TaMoSe2Te2 (P-6m2)

This crystal was modelled from WMoSe2Te2 (P-6m2; itself made from MoTe2 by substitution) by replacing W by Ta.

Structure relaxed by rev-vdW-DF2 in the program VASP.

Computing times, on virtual CPUs of a shared server
Method | k-points | One run
rev-vdW-DF2 (VASP) | 14×14×3 | 2.4 min on 2 CPUs
r2SCAN+rVV10 (VASP) | 14×14×3 | 5.7 min on 2 CPUs
One run is the wall time to compute the 6-atom cell from scratch, at fixed geometry with those k-points, plus any analysis of its bands, orbitals and charges, which differs between methods.

The density of states is a broadened average over interpolated bands, and can be 20% or more from the value at the Fermi level itself.

data_TaMoSe2Te2
_symmetry_space_group_name_H-M 'P-6m2'
_symmetry_Int_Tables_number 187
_cell_length_a 3.459
_cell_length_b 3.459
_cell_length_c 13.591
_cell_angle_alpha 90
_cell_angle_beta 90
_cell_angle_gamma 120
loop_
_atom_site_label
_atom_site_fract_x
_atom_site_fract_y
_atom_site_fract_z
Se1 0.6667 0.3333 0.3804
Mo1 0 0 0.5
Te1 0 0 0.1427
Ta1 0.6667 0.3333 0

Property | rev-vdW-DF2
Formation energy (eV/atom) | −0.425
Volume per atom (Å³) | 23.48
Density of states at E_F (states/eV per atom) | 0.80

It has no band gap in rev-vdW-DF2, and the states at the Fermi level are mainly Ta d and Te p.